Relaxed structures: Ba2HfSe4

Biaxial strain was applied to Ba2HfSe4 in the (001) plane. Positive strain is tensile. Indices refer to the conventional cell of the ordered crystal (I4/mmm). The atoms and the rest of the lattice relaxed, so that the only stress is the imposed one.

Ba2HfSe4 (I4/mmm), relaxed in PBEsol (GPAW):
{"group": "I4/mmm", "cell": {"a": 5.116, "c": 16.212}, "sites": [["Ba", "4e", 0, 0, 0.3592], ["Hf", "2a", 0, 0, 0], ["Se", "4c", 0, 0.5, 0], ["Se", "4e", 0, 0, 0.1646]]}

Ba2HfSe4 (I4/mmm), relaxed in PBEsol+D3(BJ) (our DFT code):
{"group": "I4/mmm", "cell": {"a": 5.05, "c": 15.97}, "sites": [["Ba", "4e", 0, 0, 0.3594], ["Hf", "2a", 0, 0, 0], ["Se", "4c", 0, 0.5, 0], ["Se", "4e", 0, 0, 0.1661]]}

Ba2HfSe4 (I4/mmm), relaxed in mBEEF (VASP):
{"group": "I4/mmm", "cell": {"a": 5.162, "c": 16.446}, "sites": [["Ba", "4e", 0, 0, 0.358], ["Hf", "2a", 0, 0, 0], ["Se", "4c", 0, 0.5, 0], ["Se", "4e", 0, 0, 0.1629]]}

Ba2HfSe4 (I4/mmm), +0.5% biaxial strain in the (001) plane, relaxed in HSE06 (our DFT code):
{"group": "I4/mmm", "cell": {"a": 5.192, "c": 16.32}, "sites": [["Ba", "4e", 0, 0, 0.359], ["Hf", "2a", 0, 0, 0], ["Se", "4c", 0, 0.5, 0], ["Se", "4e", 0, 0, 0.1639]]}

Ba2HfSe4 (I4/mmm), +0.5% biaxial strain in the (001) plane, relaxed in PBEsol (GPAW):
{"group": "I4/mmm", "cell": {"a": 5.141, "c": 16.169}, "sites": [["Ba", "4e", 0, 0, 0.3596], ["Hf", "2a", 0, 0, 0], ["Se", "4c", 0, 0.5, 0], ["Se", "4e", 0, 0, 0.1647]]}

Ba2HfSe4 (I4/mmm), +0.5% biaxial strain in the (001) plane, relaxed in r2SCAN (our DFT code):
{"group": "I4/mmm", "cell": {"a": 5.188, "c": 16.377}, "sites": [["Ba", "4e", 0, 0, 0.3588], ["Hf", "2a", 0, 0, 0], ["Se", "4c", 0, 0.5, 0], ["Se", "4e", 0, 0, 0.1639]]}

Ba2HfSe4 (I4/mmm), +0.5% biaxial strain in the (001) plane, relaxed in PBEsol+D3(BJ) (our DFT code):
{"group": "I4/mmm", "cell": {"a": 5.076, "c": 15.93}, "sites": [["Ba", "4e", 0, 0, 0.3598], ["Hf", "2a", 0, 0, 0], ["Se", "4c", 0, 0.5, 0], ["Se", "4e", 0, 0, 0.1662]]}

Ba2HfSe4 (I4/mmm), +0.5% biaxial strain in the (001) plane, relaxed in mBEEF (VASP):
{"group": "I4/mmm", "cell": {"a": 5.188, "c": 16.395}, "sites": [["Ba", "4e", 0, 0, 0.3583], ["Hf", "2a", 0, 0, 0], ["Se", "4c", 0, 0.5, 0], ["Se", "4e", 0, 0, 0.163]]}

Ba2HfSe4 (I4/mmm), +1% biaxial strain in the (001) plane, relaxed in HSE06 (our DFT code):
{"group": "I4/mmm", "cell": {"a": 5.218, "c": 16.275}, "sites": [["Ba", "4e", 0, 0, 0.3594], ["Hf", "2a", 0, 0, 0], ["Se", "4c", 0, 0.5, 0], ["Se", "4e", 0, 0, 0.164]]}

Ba2HfSe4 (I4/mmm), +1% biaxial strain in the (001) plane, relaxed in PBEsol (GPAW):
{"group": "I4/mmm", "cell": {"a": 5.167, "c": 16.125}, "sites": [["Ba", "4e", 0, 0, 0.36], ["Hf", "2a", 0, 0, 0], ["Se", "4c", 0, 0.5, 0], ["Se", "4e", 0, 0, 0.1648]]}

Ba2HfSe4 (I4/mmm), +1% biaxial strain in the (001) plane, relaxed in r2SCAN (our DFT code):
{"group": "I4/mmm", "cell": {"a": 5.214, "c": 16.331}, "sites": [["Ba", "4e", 0, 0, 0.3592], ["Hf", "2a", 0, 0, 0], ["Se", "4c", 0, 0.5, 0], ["Se", "4e", 0, 0, 0.1639]]}

Ba2HfSe4 (I4/mmm), +1% biaxial strain in the (001) plane, relaxed in PBEsol+D3(BJ) (our DFT code):
{"group": "I4/mmm", "cell": {"a": 5.101, "c": 15.891}, "sites": [["Ba", "4e", 0, 0, 0.3601], ["Hf", "2a", 0, 0, 0], ["Se", "4c", 0, 0.5, 0], ["Se", "4e", 0, 0, 0.1662]]}

Ba2HfSe4 (I4/mmm), +1% biaxial strain in the (001) plane, relaxed in mBEEF (VASP):
{"group": "I4/mmm", "cell": {"a": 5.214, "c": 16.346}, "sites": [["Ba", "4e", 0, 0, 0.3587], ["Hf", "2a", 0, 0, 0], ["Se", "4c", 0, 0.5, 0], ["Se", "4e", 0, 0, 0.1631]]}

Ba2HfSe4 (I4/mmm), +1.5% biaxial strain in the (001) plane, relaxed in HSE06 (our DFT code):
{"group": "I4/mmm", "cell": {"a": 5.244, "c": 16.23}, "sites": [["Ba", "4e", 0, 0, 0.3598], ["Hf", "2a", 0, 0, 0], ["Se", "4c", 0, 0.5, 0], ["Se", "4e", 0, 0, 0.1641]]}

Ba2HfSe4 (I4/mmm), +1.5% biaxial strain in the (001) plane, relaxed in PBEsol (GPAW):
{"group": "I4/mmm", "cell": {"a": 5.193, "c": 16.082}, "sites": [["Ba", "4e", 0, 0, 0.3604], ["Hf", "2a", 0, 0, 0], ["Se", "4c", 0, 0.5, 0], ["Se", "4e", 0, 0, 0.1648]]}

Ba2HfSe4 (I4/mmm), +1.5% biaxial strain in the (001) plane, relaxed in r2SCAN (our DFT code):
{"group": "I4/mmm", "cell": {"a": 5.24, "c": 16.286}, "sites": [["Ba", "4e", 0, 0, 0.3596], ["Hf", "2a", 0, 0, 0], ["Se", "4c", 0, 0.5, 0], ["Se", "4e", 0, 0, 0.164]]}

Ba2HfSe4 (I4/mmm), +1.5% biaxial strain in the (001) plane, relaxed in PBEsol+D3(BJ) (our DFT code):
{"group": "I4/mmm", "cell": {"a": 5.126, "c": 15.852}, "sites": [["Ba", "4e", 0, 0, 0.3605], ["Hf", "2a", 0, 0, 0], ["Se", "4c", 0, 0.5, 0], ["Se", "4e", 0, 0, 0.1663]]}

Ba2HfSe4 (I4/mmm), +1.5% biaxial strain in the (001) plane, relaxed in mBEEF (VASP):
{"group": "I4/mmm", "cell": {"a": 5.239, "c": 16.297}, "sites": [["Ba", "4e", 0, 0, 0.3591], ["Hf", "2a", 0, 0, 0], ["Se", "4c", 0, 0.5, 0], ["Se", "4e", 0, 0, 0.1632]]}

Ba2HfSe4 (I4/mmm), +1.5% biaxial strain in the (001) plane, other dimensions held, relaxed in HSE06 (our DFT code):
{"group": "I4/mmm", "cell": {"a": 5.244, "c": 16.367}, "sites": [["Ba", "4e", 0, 0, 0.3594], ["Hf", "2a", 0, 0, 0], ["Se", "4c", 0, 0.5, 0], ["Se", "4e", 0, 0, 0.1634]]}

Ba2HfSe4 (I4/mmm), +1.5% biaxial strain in the (001) plane, other dimensions held, relaxed in PBEsol (GPAW):
{"group": "I4/mmm", "cell": {"a": 5.193, "c": 16.212}, "sites": [["Ba", "4e", 0, 0, 0.36], ["Hf", "2a", 0, 0, 0], ["Se", "4c", 0, 0.5, 0], ["Se", "4e", 0, 0, 0.1642]]}

Ba2HfSe4 (I4/mmm), +1.5% biaxial strain in the (001) plane, other dimensions held, relaxed in r2SCAN (our DFT code):
{"group": "I4/mmm", "cell": {"a": 5.24, "c": 16.422}, "sites": [["Ba", "4e", 0, 0, 0.3592], ["Hf", "2a", 0, 0, 0], ["Se", "4c", 0, 0.5, 0], ["Se", "4e", 0, 0, 0.1634]]}

Ba2HfSe4 (I4/mmm), +1.5% biaxial strain in the (001) plane, other dimensions held, relaxed in PBEsol+D3(BJ) (our DFT code):
{"group": "I4/mmm", "cell": {"a": 5.126, "c": 15.972}, "sites": [["Ba", "4e", 0, 0, 0.3601], ["Hf", "2a", 0, 0, 0], ["Se", "4c", 0, 0.5, 0], ["Se", "4e", 0, 0, 0.1658]]}

Ba2HfSe4 (I4/mmm), +1.5% biaxial strain in the (001) plane, other dimensions held, relaxed in mBEEF (VASP):
{"group": "I4/mmm", "cell": {"a": 5.239, "c": 16.445}, "sites": [["Ba", "4e", 0, 0, 0.3588], ["Hf", "2a", 0, 0, 0], ["Se", "4c", 0, 0.5, 0], ["Se", "4e", 0, 0, 0.1625]]}
